Relaxed structures: YNbO4

In YNbO4, every Y atom was replaced by Sc, La or Lu. Each began in the structure of YNbO4, and the atoms and the lattice relaxed within its symmetry.

YNbO4 (P-4m2), unstable to distortion according to a learned potential, relaxed in PBEsol (GPAW):
{"group": "P-4m2", "cell": {"a": 3.548, "c": 5.337}, "sites": [["Nb", "1c", 0.5, 0.5, 0.5], ["O", "2g", 0, 0.5, 0.3239], ["O", "2g", 0, 0.5, 0.7697], ["Y", "1a", 0, 0, 0]]}

ScNbO4 (P-4m2), held on the lattice of YNbO4, relaxed in PBEsol (GPAW):
{"group": "P-4m2", "cell": {"a": 3.548, "c": 5.337}, "sites": [["Nb", "1c", 0.5, 0.5, 0.5], ["O", "2g", 0, 0.5, 0.3385], ["O", "2g", 0, 0.5, 0.8025], ["Sc", "1a", 0, 0, 0]]}
